Relaxed structures from a DFT study of interstitial Au in Al2O3 (R-3c)

They can include metastable forms and reference structures, such as a clean host or a free molecule. Learned potentials proposed many of the starting structures, and made any amorphous part.

A periodic cell (Al32AuO48, charge +3, net moment 2 μB), relaxed in DD-RSH-CAM:
81
Lattice="-4.7595 -8.2436 0 -9.5189 0 0 -4.7595 -2.7479 -8.6638" pbc="T T T"
Al -14.304 -8.224 -8.467
Al -11.902 -4.08 -8.457
Al -7.181 -4.088 -8.447
Al -9.55 -8.236 -8.266
O -13.525 -6.734 -7.69
O -6.261 -5.503 -7.675
O -13.579 -4.183 -7.707
O -13.38 -9.57 -7.637
O -8.602 -9.594 -7.555
O -11.2 -8.351 -7.558
O -15.936 -8.316 -7.585
O -8.851 -6.73 -7.597
O -11.026 -5.46 -7.572
O -8.811 -4.216 -7.585
O -11.206 -2.596 -7.602
O -6.436 -2.639 -7.552
Al -11.914 -6.866 -6.77
Al -7.209 -6.865 -6.822
Al -9.556 -2.699 -6.803
Al -4.754 -2.726 -6.773
Al -14.283 -5.485 -6.68
Al -16.687 -9.601 -6.268
Al -11.914 -9.559 -6.295
Al -9.577 -5.473 -6.298
O -7.951 -5.778 -5.489
O -5.301 -4.149 -5.502
O -8.221 -2.523 -5.477
O -10.269 -9.757 -5.409
O -15.08 -9.691 -5.428
O -12.65 -8.065 -5.425
O -7.874 -8.135 -5.426
O -15.089 -6.753 -5.414
O -10.497 -6.843 -5.434
O -12.741 -5.543 -5.414
O -10.24 -3.977 -5.43
O -12.838 -2.731 -5.405
Al -14.288 -8.29 -4.622
Al -9.544 -8.218 -4.592
Al -11.841 -4.058 -4.615
Au -7.209 -4.065 -4.646
Al -14.261 -5.49 -4.362
Al -11.842 -6.873 -4.097
Al -7.225 -6.935 -4.105
Al -9.589 -2.675 -4.111
Al -4.741 -2.623 -4.073
O -10.978 -8.216 -3.265
O -6.21 -8.209 -3.279
O -8.824 -6.947 -3.266
O -13.567 -6.808 -3.29
O -6.251 -5.494 -3.262
O -11.218 -5.34 -3.284
O -3.982 -4.188 -3.292
O -11.242 -2.845 -3.27
O -8.819 -1.181 -3.27
O -4.035 -1.195 -3.255
O -8.702 -4.022 -3.159
O -6.347 -2.782 -3.163
Al -9.561 -5.488 -2.416
Al -7.158 -1.295 -2.408
Al -2.409 -1.339 -2.419
Al -4.779 -5.475 -2.045
Al -14.321 -8.232 -1.927
Al -9.534 -8.211 -1.917
Al -11.901 -4.097 -1.924
Al -7.175 -4.039 -1.884
O -12.653 -8.288 -1.134
O -7.879 -8.335 -1.096
O -10.271 -6.718 -1.107
O -8.057 -5.469 -1.14
O -10.267 -4.222 -1.125
O -7.881 -2.559 -1.129
O -3.159 -2.625 -1.129
O -10.492 -1.352 -1.145
O -5.705 -1.326 -1.073
O -5.492 -6.766 -1.013
O -12.827 -5.441 -1.029
O -5.552 -4.217 -1.022
Al -9.541 -2.71 -0.455
Al -7.188 -6.85 -0.253
Al -4.784 -2.71 -0.25
Al -11.906 -6.845 -0.244

A periodic cell (Al32AuO48, charge +2, net moment 1 μB), relaxed in DD-RSH-CAM:
81
Lattice="-4.7595 -8.2436 0 -9.5189 0 0 -4.7595 -2.7479 -8.6638" pbc="T T T"
Al -14.305 -8.216 -8.485
Al -11.895 -4.085 -8.473
Al -7.181 -4.093 -8.441
Al -9.559 -8.238 -8.261
O -13.389 -9.556 -7.668
O -13.521 -6.734 -7.69
O -6.261 -5.503 -7.656
O -13.569 -4.19 -7.717
O -15.941 -8.315 -7.588
O -8.852 -6.734 -7.601
O -11.024 -5.459 -7.571
O -8.813 -4.208 -7.575
O -11.211 -2.596 -7.605
O -8.607 -9.597 -7.548
O -11.205 -8.35 -7.548
O -6.443 -2.645 -7.539
Al -11.911 -6.859 -6.763
Al -7.212 -6.874 -6.81
Al -9.568 -2.662 -6.786
Al -4.754 -2.737 -6.766
Al -14.268 -5.491 -6.672
Al -16.712 -9.595 -6.258
Al -11.937 -9.548 -6.282
Al -9.571 -5.467 -6.294
O -7.951 -5.812 -5.494
O -5.236 -4.173 -5.501
O -8.324 -2.375 -5.479
O -10.271 -9.755 -5.414
O -15.154 -9.663 -5.411
O -7.885 -8.136 -5.419
O -12.655 -8.04 -5.424
O -10.491 -6.843 -5.433
O -15.089 -6.75 -5.398
O -12.728 -5.55 -5.399
O -10.249 -3.976 -5.432
O -12.841 -2.728 -5.401
Au -7.207 -4.039 -4.864
Al -14.297 -8.306 -4.62
Al -9.538 -8.218 -4.588
Al -11.844 -4.052 -4.607
Al -4.768 -5.485 -4.331
Al -11.848 -6.866 -4.098
Al -7.213 -6.893 -4.08
Al -9.551 -2.701 -4.102
Al -4.759 -2.633 -4.066
O -10.978 -8.217 -3.269
O -6.215 -8.205 -3.263
O -8.824 -6.952 -3.261
O -13.554 -6.813 -3.277
O -11.214 -5.341 -3.279
O -3.965 -4.186 -3.282
O -11.234 -2.848 -3.261
O -8.823 -1.175 -3.254
O -4.035 -1.202 -3.252
O -6.214 -5.529 -3.171
O -8.699 -4.047 -3.165
O -6.348 -2.783 -3.195
Al -9.547 -5.468 -2.427
Al -7.146 -1.322 -2.423
Al -2.404 -1.34 -2.422
Al -4.784 -5.497 -2.028
Al -7.16 -4.073 -2.016
Al -14.315 -8.238 -1.926
Al -9.533 -8.206 -1.92
Al -11.904 -4.101 -1.925
O -12.646 -8.296 -1.131
O -7.876 -8.338 -1.094
O -10.277 -6.716 -1.115
O -8.058 -5.47 -1.146
O -10.277 -4.221 -1.109
O -7.861 -2.577 -1.149
O -3.156 -2.627 -1.121
O -10.486 -1.359 -1.137
O -5.694 -1.324 -1.071
O -5.477 -6.787 -0.973
O -12.824 -5.449 -1.023
O -5.547 -4.222 -1.019
Al -9.515 -2.717 -0.465
Al -7.195 -6.843 -0.255
Al -4.79 -2.72 -0.253
Al -11.903 -6.85 -0.241

A periodic cell (Al32AuO48, charge +1), relaxed in DD-RSH-CAM:
81
Lattice="-4.7595 -8.2436 0 -9.5189 0 0 -4.7595 -2.7479 -8.6638" pbc="T T T"
Al -14.303 -8.214 -8.481
Al -11.894 -4.087 -8.471
Al -7.18 -4.094 -8.439
Al -9.563 -8.233 -8.273
O -13.388 -9.556 -7.664
O -13.523 -6.729 -7.68
O -13.567 -4.187 -7.72
O -8.61 -9.596 -7.557
O -15.942 -8.317 -7.585
O -8.852 -6.738 -7.61
O -11.023 -5.461 -7.561
O -6.263 -5.504 -7.646
O -8.826 -4.206 -7.591
O -11.212 -2.594 -7.6
O -6.426 -2.624 -7.569
O -11.204 -8.343 -7.543
Al -11.912 -6.852 -6.753
Al -7.224 -6.896 -6.785
Al -9.571 -2.652 -6.765
Al -14.267 -5.475 -6.663
Al -4.74 -2.735 -6.75
Al -16.705 -9.609 -6.254
Al -11.92 -9.535 -6.272
Al -9.56 -5.48 -6.268
O -8.015 -5.951 -5.457
O -5.139 -4.139 -5.482
O -8.318 -2.318 -5.454
O -15.145 -9.66 -5.422
O -10.265 -9.746 -5.416
O -7.881 -8.201 -5.404
O -12.657 -8.032 -5.421
O -10.498 -6.854 -5.426
O -15.084 -6.743 -5.401
O -12.707 -5.557 -5.389
O -10.245 -3.972 -5.43
O -12.814 -2.717 -5.402
Au -7.255 -4.041 -5.271
Al -14.3 -8.311 -4.618
Al -9.526 -8.228 -4.58
Al -11.844 -4.038 -4.599
Al -4.786 -5.463 -4.335
Al -11.852 -6.861 -4.097
Al -7.226 -6.869 -4.071
Al -9.489 -2.745 -4.079
Al -4.821 -2.658 -4.064
O -10.985 -8.213 -3.261
O -6.221 -8.195 -3.261
O -13.565 -6.804 -3.279
O -11.21 -5.342 -3.269
O -3.954 -4.188 -3.268
O -11.221 -2.849 -3.256
O -8.83 -6.971 -3.235
O -6.227 -5.485 -3.203
O -8.825 -1.168 -3.243
O -4.048 -1.22 -3.246
O -8.712 -4.053 -3.119
O -6.331 -2.758 -3.128
Al -9.539 -5.462 -2.415
Al -7.138 -1.33 -2.414
Al -2.41 -1.346 -2.431
Al -7.161 -4.058 -2.106
Al -4.794 -5.487 -2.037
Al -14.315 -8.239 -1.926
Al -9.535 -8.209 -1.916
Al -11.907 -4.102 -1.924
O -12.649 -8.287 -1.125
O -7.876 -8.343 -1.093
O -10.28 -6.717 -1.104
O -8.056 -5.474 -1.142
O -10.292 -4.224 -1.084
O -7.861 -2.57 -1.136
O -3.156 -2.627 -1.119
O -10.487 -1.362 -1.137
O -5.485 -6.781 -0.99
O -12.827 -5.454 -1.027
O -5.546 -4.227 -1.015
O -5.693 -1.305 -1.044
Al -9.509 -2.722 -0.466
Al -7.197 -6.841 -0.256
Al -4.797 -2.722 -0.251
Al -11.906 -6.847 -0.235

A periodic cell (Al32AuO48, net moment 1 μB), relaxed in DD-RSH-CAM:
81
Lattice="-4.7595 -8.2436 0 -9.5189 0 0 -4.7595 -2.7479 -8.6638" pbc="T T T"
Al -14.286 -8.247 -8.424
Al -11.879 -4.123 -8.431
Al -7.12 -4.095 -8.387
Al -9.516 -8.236 -8.299
O -6.211 -5.608 -7.717
O -6.453 -2.509 -7.677
O -13.386 -9.585 -7.57
O -15.94 -8.375 -7.583
O -13.514 -6.749 -7.627
O -10.951 -5.48 -7.582
O -13.542 -4.235 -7.64
O -11.184 -2.64 -7.565
O -8.588 -9.614 -7.528
O -11.175 -8.312 -7.549
O -8.787 -6.743 -7.549
O -8.77 -4.211 -7.544
Al -4.807 -2.73 -6.771
Al -7.14 -6.895 -6.731
Al -11.881 -6.843 -6.722
Al -9.541 -2.713 -6.739
Al -14.29 -5.533 -6.529
Al -11.91 -9.568 -6.285
Al -16.684 -9.621 -6.228
Al -9.531 -5.484 -6.248
O -5.903 -3.941 -6.011
O -15.205 -6.974 -5.504
O -15.045 -9.728 -5.404
O -10.256 -9.719 -5.389
O -12.632 -8.109 -5.403
O -7.89 -8.133 -5.389
O -10.435 -6.866 -5.412
O -12.543 -5.606 -5.448
O -7.892 -5.632 -5.396
O -10.236 -3.991 -5.403
O -12.863 -2.753 -5.385
O -8.137 -2.642 -5.436
Al -7.282 -4.016 -4.76
Al -14.283 -8.261 -4.572
Al -9.543 -8.212 -4.565
Al -11.864 -4.087 -4.531
Au -5.134 -4.961 -4.312
Al -11.886 -6.863 -4.081
Al -9.529 -2.705 -4.083
Al -7.201 -6.902 -4.028
Al -4.704 -2.602 -3.974
O -8.569 -4.107 -3.298
O -10.974 -8.242 -3.243
O -6.193 -8.25 -3.245
O -13.498 -7.023 -3.172
O -8.848 -6.972 -3.244
O -11.162 -5.368 -3.247
O -11.093 -2.802 -3.217
O -6.412 -2.821 -3.235
O -8.78 -1.252 -3.242
O -4.002 -1.176 -3.215
O -3.637 -3.892 -3.073
O -6.585 -5.673 -2.838
Al -9.516 -5.478 -2.416
Al -7.134 -1.36 -2.4
Al -2.355 -1.348 -2.371
Al -4.727 -5.601 -2.128
Al -14.25 -8.264 -1.914
Al -9.52 -8.215 -1.908
Al -11.858 -4.082 -1.862
Al -7.13 -4.147 -1.936
O -12.602 -8.367 -1.064
O -7.863 -8.322 -1.097
O -10.261 -6.754 -1.073
O -10.22 -4.238 -1.118
O -7.848 -2.64 -1.109
O -10.429 -1.353 -1.08
O -5.661 -1.367 -1.07
O -5.403 -6.804 -0.955
O -12.791 -5.482 -1.011
O -8.118 -5.469 -1.025
O -5.467 -4.246 -1.033
O -3.081 -2.578 -1.031
Al -9.503 -2.748 -0.353
Al -7.151 -6.842 -0.267
Al -11.883 -6.879 -0.208
Al -4.735 -2.734 -0.224

A periodic cell (Al32AuO48, charge -1), relaxed in DD-RSH-CAM:
81
Lattice="-4.7595 -8.2436 0 -9.5189 0 0 -4.7595 -2.7479 -8.6638" pbc="T T T"
Al -14.287 -8.243 -8.431
Al -11.884 -4.126 -8.41
Al -9.528 -8.237 -8.313
Al -7.016 -4.088 -8.153
O -11.204 -10.571 -7.758
O -6.211 -5.795 -7.801
O -13.413 -9.564 -7.567
O -15.939 -8.416 -7.565
O -13.506 -6.758 -7.608
O -10.949 -5.466 -7.56
O -13.553 -4.241 -7.616
O -8.603 -9.625 -7.513
O -11.181 -8.237 -7.55
O -8.797 -6.755 -7.549
O -8.763 -4.207 -7.52
O -11.194 -2.652 -7.543
Al -4.871 -2.737 -6.764
Al -7.167 -6.966 -6.726
Al -11.892 -6.815 -6.701
Al -9.547 -2.701 -6.727
Al -14.372 -5.541 -6.574
O -6.213 -4.001 -6.465
Al -11.925 -9.523 -6.338
Al -16.695 -9.66 -6.204
Al -9.554 -5.509 -6.244
O -15.238 -7.01 -5.468
O -10.283 -9.771 -5.4
O -15.044 -9.739 -5.379
O -7.899 -8.174 -5.381
O -12.636 -8.109 -5.391
O -10.42 -6.9 -5.402
O -7.929 -5.698 -5.419
O -12.49 -5.619 -5.394
O -10.224 -3.996 -5.387
O -12.836 -2.757 -5.351
O -8.132 -2.613 -5.44
Al -7.277 -4.075 -4.98
Al -14.28 -8.27 -4.559
Al -9.54 -8.253 -4.555
Au -5.194 -4.899 -4.454
Al -11.86 -4.1 -4.504
Al -11.871 -6.85 -4.077
Al -9.51 -2.715 -4.063
Al -7.175 -6.91 -4.005
Al -4.73 -2.654 -3.933
O -8.527 -4.109 -3.322
O -6.186 -8.262 -3.215
O -10.969 -8.23 -3.231
O -13.508 -6.971 -3.191
O -8.827 -6.974 -3.245
O -11.122 -5.376 -3.239
O -11.094 -2.808 -3.183
O -8.776 -1.237 -3.22
O -4.01 -1.201 -3.201
O -6.359 -2.757 -3.096
O -3.646 -4.004 -3.018
O -6.507 -5.668 -2.831
Al -9.485 -5.469 -2.432
Al -7.126 -1.333 -2.364
Al -2.366 -1.342 -2.292
Al -4.685 -5.53 -2.169
Al -7.096 -4.108 -1.991
Al -14.255 -8.234 -1.903
Al -9.514 -8.207 -1.896
Al -11.845 -4.074 -1.828
O -12.606 -8.353 -1.054
O -7.869 -8.28 -1.129
O -10.258 -6.749 -1.063
O -10.187 -4.249 -1.148
O -7.849 -2.628 -1.085
O -5.372 -6.758 -0.985
O -12.763 -5.483 -0.989
O -8.108 -5.441 -1.05
O -5.447 -4.217 -1.032
O -3.073 -2.57 -1.019
O -10.417 -1.334 -1.024
O -5.656 -1.328 -1.014
Al -7.142 -6.804 -0.358
Al -9.496 -2.767 -0.371
Al -11.881 -6.879 -0.187
Al -4.708 -2.71 -0.217

A periodic cell (Al32AuO48, charge -2, net moment 1 μB), relaxed in DD-RSH-CAM:
81
Lattice="-4.7595 -8.2436 0 -9.5189 0 0 -4.7595 -2.7479 -8.6638" pbc="T T T"
Al -14.302 -8.247 -8.365
Al -11.887 -4.117 -8.413
Al -9.488 -8.227 -8.294
Al -6.999 -4.071 -8.141
O -11.253 -10.574 -7.803
O -6.206 -5.737 -7.8
O -13.468 -6.711 -7.666
O -15.976 -8.419 -7.6
O -11.167 -8.233 -7.591
O -8.782 -6.745 -7.564
O -10.949 -5.456 -7.566
O -13.547 -4.215 -7.609
O -8.763 -4.179 -7.555
O -13.482 -9.551 -7.477
O -8.591 -9.617 -7.491
O -11.199 -2.654 -7.545
Al -4.865 -2.715 -6.752
Al -7.143 -6.94 -6.697
Al -11.892 -6.825 -6.726
Al -9.565 -2.701 -6.715
Al -14.314 -5.554 -6.54
Al -11.951 -9.528 -6.398
O -6.145 -3.977 -6.394
Al -9.579 -5.501 -6.272
Al -16.698 -9.643 -6.2
O -15.056 -7.085 -5.762
O -7.99 -5.652 -5.513
O -15.063 -9.748 -5.357
O -10.295 -9.741 -5.439
O -12.608 -8.11 -5.407
O -7.87 -8.149 -5.382
O -10.436 -6.89 -5.417
O -12.554 -5.606 -5.428
O -10.245 -3.997 -5.395
O -12.839 -2.762 -5.364
O -8.143 -2.631 -5.431
Al -7.313 -4.101 -4.973
Al -9.517 -8.258 -4.582
Al -14.288 -8.243 -4.622
Al -11.889 -4.106 -4.518
Au -5.374 -5.081 -4.345
Al -11.864 -6.863 -4.097
Al -9.514 -2.717 -4.06
Al -4.752 -2.723 -3.94
Al -7.149 -6.814 -3.799
O -11.131 -5.381 -3.267
O -8.535 -4.129 -3.293
O -6.156 -8.26 -3.222
O -10.957 -8.239 -3.248
O -13.466 -6.997 -3.192
O -8.851 -6.952 -3.241
O -11.104 -2.808 -3.196
O -8.758 -1.251 -3.226
O -4.017 -1.221 -3.232
O -3.652 -4.028 -3.052
O -6.366 -2.771 -3.075
O -6.604 -5.806 -2.364
Al -9.532 -5.462 -2.38
Al -7.108 -1.337 -2.373
Al -2.364 -1.339 -2.314
Al -4.665 -5.546 -2.14
Al -14.203 -8.269 -1.926
Al -9.521 -8.205 -1.914
Al -7.119 -4.099 -1.925
Al -11.864 -4.052 -1.843
O -7.854 -8.245 -1.196
O -10.236 -4.221 -1.152
O -12.573 -8.368 -1.062
O -10.285 -6.763 -1.077
O -7.854 -2.614 -1.079
O -12.738 -5.461 -0.997
O -8.235 -5.416 -0.951
O -5.418 -4.198 -1.011
O -3.077 -2.551 -1.046
O -10.406 -1.335 -1.044
O -5.643 -1.329 -1.023
O -5.202 -6.831 -0.918
Al -7.025 -6.746 -0.576
Al -9.508 -2.77 -0.353
Al -11.881 -6.878 -0.195
Al -4.689 -2.696 -0.222

A periodic cell (Al32AuO48, charge -3), relaxed in DD-RSH-CAM:
81
Lattice="-4.7595 -8.2436 0 -9.5189 0 0 -4.7595 -2.7479 -8.6638" pbc="T T T"
Al -7.108 -4.092 -8.567
Al -14.27 -8.247 -8.513
Al -9.536 -8.212 -8.458
O -10.904 -2.628 -8.173
O -11.066 -5.624 -7.813
O -13.636 -4.319 -7.785
O -8.664 -9.587 -7.749
O -8.792 -6.751 -7.651
O -6.243 -5.51 -7.655
O -8.71 -4.243 -7.738
O -13.319 -9.596 -7.613
O -15.942 -8.358 -7.586
O -11.15 -8.374 -7.59
O -13.571 -6.79 -7.611
O -6.382 -2.63 -7.609
Al -9.48 -2.767 -6.997
Al -4.654 -2.759 -6.886
Al -11.905 -6.888 -6.788
Al -7.187 -6.839 -6.801
Al -11.854 -9.651 -6.28
Al -14.291 -5.514 -6.327
Au -11.701 -3.545 -6.339
Al -9.591 -5.282 -6.043
Al -16.695 -9.523 -5.88
O -15.231 -6.872 -5.461
O -10.488 -6.852 -5.465
O -7.811 -5.533 -5.469
O -5.412 -3.989 -5.476
O -14.942 -9.681 -5.389
O -10.183 -9.697 -5.424
O -12.623 -8.198 -5.447
O -7.942 -7.992 -5.424
O -12.717 -5.768 -5.429
O -8.032 -2.781 -5.438
Al -14.273 -8.232 -4.611
Al -7.035 -4.085 -4.578
Al -9.587 -8.15 -4.518
O -9.993 -4.555 -4.467
O -2.983 -2.113 -4.392
Al -11.827 -4.176 -4.209
Al -12.002 -6.895 -4.142
Al -7.15 -6.804 -4.14
Al -9.432 -2.808 -4.088
Al -4.697 -2.623 -4.088
O -11.076 -8.178 -3.309
O -6.275 -8.249 -3.307
O -13.632 -7.011 -3.294
O -8.803 -6.843 -3.334
O -6.349 -5.378 -3.302
O -6.331 -2.813 -3.337
O -8.798 -1.265 -3.295
O -3.867 -4.097 -3.224
O -11.44 -5.527 -3.051
O -8.362 -4.031 -3.138
O -4.253 -1.013 -3.086
O -10.969 -2.988 -2.997
Al -9.601 -5.363 -2.702
Al -2.497 -1.463 -2.714
Al -7.131 -1.366 -2.534
Al -4.755 -5.505 -2.424
Al -14.334 -8.267 -1.977
Al -7.11 -4.139 -1.893
Al -9.558 -8.173 -1.801
Al -11.903 -4.132 -1.764
O -12.669 -8.356 -1.194
O -5.518 -6.759 -1.158
O -10.226 -6.634 -1.188
O -7.9 -2.631 -1.192
O -3.144 -2.616 -1.164
O -5.72 -1.467 -1.218
O -7.887 -8.283 -1.062
O -12.865 -5.482 -1.067
O -5.469 -4.256 -1.135
O -10.231 -4.249 -1.072
O -10.459 -1.355 -1.121
O -7.989 -5.467 -1.042
Al -7.125 -6.845 -0.261
Al -9.542 -2.755 -0.322
Al -11.919 -6.845 -0.237
Al -4.763 -2.757 -0.223
Al -7.148 -1.431 -0.022

A periodic cell (Al32AuO48, charge -4, net moment 1 μB), relaxed in DD-RSH-CAM:
81
Lattice="-4.7595 -8.2436 0 -9.5189 0 0 -4.7595 -2.7479 -8.6638" pbc="T T T"
Al -14.243 -8.219 -8.563
Al -11.887 -4.206 -8.632
Al -7.111 -4.104 -8.556
O -15.367 -10.855 -8.542
Al -9.554 -8.217 -8.473
O -8.708 -9.57 -7.782
O -13.661 -4.356 -7.759
O -8.788 -6.774 -7.67
O -11.012 -5.635 -7.705
O -6.25 -5.514 -7.654
O -8.718 -4.296 -7.711
O -13.311 -9.573 -7.591
O -15.925 -8.365 -7.607
O -11.146 -8.38 -7.566
O -13.564 -6.801 -7.595
O -6.381 -2.636 -7.586
Al -9.52 -2.768 -7.104
Al -4.645 -2.747 -6.893
Al -7.194 -6.817 -6.809
Al -11.912 -6.92 -6.748
Au -11.761 -3.403 -6.381
Al -11.863 -9.663 -6.253
Al -14.283 -5.501 -6.322
Al -9.619 -5.292 -6.115
Al -16.625 -9.434 -5.898
O -7.924 -7.942 -5.469
O -15.217 -6.861 -5.453
O -7.803 -5.507 -5.512
O -5.437 -3.995 -5.47
O -10.199 -9.688 -5.39
O -12.627 -8.213 -5.417
O -10.495 -6.879 -5.438
O -12.728 -5.811 -5.396
O -8.034 -2.77 -5.416
O -14.942 -9.63 -5.292
Al -14.268 -8.205 -4.565
Al -7.057 -4.079 -4.589
O -9.988 -4.553 -4.542
Al -9.556 -8.151 -4.445
O -3.052 -1.946 -4.431
Al -11.847 -4.29 -4.286
Al -7.138 -6.78 -4.169
Al -11.988 -6.945 -4.122
Al -9.474 -2.792 -4.128
Al -4.695 -2.632 -4.113
O -8.759 -6.796 -3.441
O -11.106 -8.21 -3.264
O -6.282 -8.219 -3.277
O -13.626 -7.017 -3.266
O -6.348 -5.371 -3.303
O -6.341 -2.838 -3.339
O -3.867 -4.092 -3.223
O -8.804 -1.277 -3.247
O -11.436 -5.541 -3.09
O -8.394 -4.037 -3.137
O -11.029 -2.989 -3.065
O -4.276 -0.962 -2.966
Al -9.602 -5.403 -2.768
Al -2.527 -1.44 -2.753
Al -7.142 -1.411 -2.515
Al -4.755 -5.505 -2.422
Al -14.335 -8.276 -1.951
Al -7.116 -4.144 -1.906
Al -11.897 -4.121 -1.809
Al -9.651 -8.248 -1.534
O -10.134 -6.511 -1.32
O -5.524 -6.766 -1.154
O -3.14 -2.626 -1.156
O -5.755 -1.647 -1.218
O -12.667 -8.379 -1.143
O -12.849 -5.489 -1.088
O -5.474 -4.281 -1.125
O -10.248 -4.196 -1.074
O -7.909 -2.658 -1.149
O -10.466 -1.355 -1.11
O -7.902 -8.285 -0.977
O -7.935 -5.446 -1.006
Al -9.554 -2.749 -0.316
Al -11.919 -6.857 -0.205
Al -7.12 -6.843 -0.23
Al -4.747 -2.813 -0.232

A periodic cell (Al32AuO48, charge -5), relaxed in HSE06:
81
Lattice="-4.7595 -8.2436 0 -9.5189 0 0 -4.7595 -2.7479 -8.6638" pbc="T T T"
Al -14.254 -8.247 -8.655
Al -16.823 -9.764 -8.599
Al -11.984 -4.249 -8.558
Al -7.138 -4.095 -8.55
Al -9.589 -8.163 -8.46
O -8.848 -9.504 -7.678
O -13.707 -4.386 -7.726
O -8.766 -4.266 -7.685
O -13.278 -9.563 -7.558
O -15.943 -8.345 -7.586
O -13.594 -6.82 -7.574
O -8.822 -6.707 -7.633
O -11.028 -5.647 -7.634
O -6.28 -5.478 -7.632
O -6.399 -2.664 -7.572
O -11.143 -8.385 -7.518
Al -9.622 -2.716 -7.189
Al -7.179 -6.798 -6.838
Al -4.692 -2.745 -6.828
Al -11.947 -6.959 -6.73
Au -11.841 -3.296 -6.431
Al -14.277 -5.51 -6.305
Al -11.891 -9.692 -6.242
Al -9.582 -5.41 -6.222
Al -16.55 -9.348 -5.949
O -7.911 -7.895 -5.56
O -7.766 -5.506 -5.521
O -10.227 -9.738 -5.369
O -12.61 -8.243 -5.378
O -15.179 -6.873 -5.437
O -10.476 -6.95 -5.419
O -12.721 -5.853 -5.38
O -5.455 -4.027 -5.431
O -8.031 -2.783 -5.386
O -14.9 -9.614 -5.325
O -9.946 -4.615 -4.668
Al -7.067 -4.083 -4.57
Al -9.467 -8.264 -4.488
Al -14.238 -8.216 -4.534
O -3.069 -1.742 -4.467
Al -11.868 -4.34 -4.404
Al -7.077 -6.791 -4.206
Al -9.506 -2.799 -4.193
Al -11.947 -6.983 -4.108
Al -4.649 -2.685 -4.129
O -8.689 -6.906 -3.521
O -6.251 -8.215 -3.275
O -6.337 -5.383 -3.285
O -6.339 -2.858 -3.282
O -11.076 -8.213 -3.185
O -13.596 -7.026 -3.241
O -3.861 -4.103 -3.208
O -8.798 -1.292 -3.233
O -11.431 -5.538 -3.139
O -8.417 -4.065 -3.144
O -11.037 -2.995 -3.124
Al -9.579 -5.457 -3.029
O -4.321 -1.068 -2.897
Al -2.522 -1.434 -2.72
Al -7.14 -1.415 -2.455
Al -4.734 -5.522 -2.395
Al -14.343 -8.28 -1.935
Al -7.112 -4.137 -1.903
Al -11.892 -4.163 -1.84
Al -9.651 -8.136 -1.629
O -9.867 -6.365 -1.552
O -12.72 -8.389 -1.082
O -5.522 -6.764 -1.143
O -5.452 -4.245 -1.114
O -7.945 -2.677 -1.129
O -3.144 -2.635 -1.147
O -5.821 -1.589 -1.109
O -10.49 -1.365 -1.121
O -7.877 -8.284 -1.013
O -12.841 -5.524 -1.041
O -10.332 -4.163 -0.999
O -7.822 -5.381 -0.905
Al -9.597 -2.765 -0.296
Al -4.761 -2.76 -0.259
Al -7.111 -6.843 -0.211
O -10.442 -7.802 -0.045

A periodic cell (Al32AuO48, charge -5), relaxed in DD-RSH-CAM:
81
Lattice="-4.7595 -8.2436 0 -9.5189 0 0 -4.7595 -2.7479 -8.6638" pbc="T T T"
Al -16.842 -9.753 -8.598
Al -12.002 -4.269 -8.577
Al -9.599 -8.156 -8.469
Al -7.143 -4.091 -8.547
O -8.874 -9.507 -7.718
O -13.704 -4.404 -7.717
O -8.777 -4.273 -7.696
O -15.959 -8.36 -7.577
O -13.599 -6.827 -7.56
O -8.822 -6.71 -7.635
O -11.03 -5.65 -7.628
O -6.287 -5.484 -7.629
O -6.404 -2.662 -7.559
O -13.288 -9.572 -7.547
O -11.143 -8.391 -7.505
Al -9.642 -2.722 -7.275
Al -4.7 -2.731 -6.863
Al -7.174 -6.821 -6.839
Al -11.944 -6.961 -6.724
Au -11.84 -3.283 -6.449
Al -14.277 -5.526 -6.302
Al -11.901 -9.696 -6.225
Al -9.558 -5.441 -6.224
Al -16.549 -9.373 -5.894
O -7.894 -7.916 -5.548
O -7.756 -5.519 -5.53
O -10.225 -9.743 -5.36
O -12.614 -8.243 -5.367
O -10.479 -6.957 -5.418
O -15.175 -6.882 -5.426
O -12.717 -5.86 -5.381
O -5.458 -4.046 -5.427
O -14.915 -9.614 -5.271
O -8.007 -2.776 -5.349
O -9.931 -4.605 -4.698
Al -7.066 -4.092 -4.565
Al -9.47 -8.264 -4.472
Al -14.232 -8.221 -4.515
Al -11.845 -4.34 -4.418
O -3.098 -1.766 -4.436
Al -7.073 -6.794 -4.209
Al -9.486 -2.793 -4.187
Al -4.65 -2.743 -4.189
Al -11.953 -6.986 -4.107
O -8.688 -6.88 -3.573
O -6.256 -8.22 -3.265
O -6.34 -5.388 -3.283
O -6.324 -2.864 -3.276
O -11.085 -8.205 -3.182
O -13.597 -7.028 -3.236
O -11.409 -5.532 -3.164
O -3.851 -4.119 -3.219
O -8.789 -1.287 -3.217
Al -9.57 -5.458 -3.075
O -8.409 -4.076 -3.149
O -11.028 -3.007 -3.124
O -4.292 -0.977 -2.876
Al -2.536 -1.447 -2.736
Al -7.123 -1.413 -2.459
Al -4.739 -5.52 -2.397
Al -14.348 -8.281 -1.927
Al -7.121 -4.139 -1.899
Al -11.888 -4.16 -1.845
Al -9.629 -8.089 -1.629
O -9.797 -6.327 -1.583
O -3.15 -2.626 -1.16
O -12.733 -8.399 -1.075
O -5.533 -6.757 -1.148
O -12.85 -5.512 -1.06
O -5.455 -4.244 -1.112
O -7.955 -2.682 -1.131
O -5.83 -1.584 -1.098
O -10.494 -1.36 -1.104
O -7.886 -8.262 -0.953
O -10.353 -4.161 -0.972
O -7.8 -5.36 -0.866
Al -9.614 -2.761 -0.289
Al -4.767 -2.759 -0.27
Al -7.11 -6.83 -0.189
O -10.461 -7.745 -0.094
Al -9.482 -5.483 -0.005
